Relaxed structures: CdSn2O3

In CdSn2O3, a fraction x of the Cd atoms was replaced by Zn. Every composition used one cell of 12 atoms with 2 of these sites, and the atoms and the lattice relaxed.

CdSn2O3 (Cm), relaxed in PBE (VASP):
{"group": "Cm", "cell": {"a": 10.087, "b": 5.556, "c": 8.755, "beta": 113.91}, "sites": [["Cd", "2a", 0.2974, 0, 0.8159], ["Cd", "2a", 0.4309, 0.5, 0.1649], ["O", "4b", 0.1087, 0.2595, 0.6545], ["O", "4b", 0.2442, 0.2494, 0.0003], ["O", "4b", 0.3824, 0.2404, 0.3472], ["Sn", "2a", 0.0753, 0.5, 0.4413], ["Sn", "2a", 0.0898, 0.5, 0.8405], ["Sn", "2a", 0.2183, 0, 0.1762], ["Sn", "2a", 0.4178, 0.5, 0.5571]]}
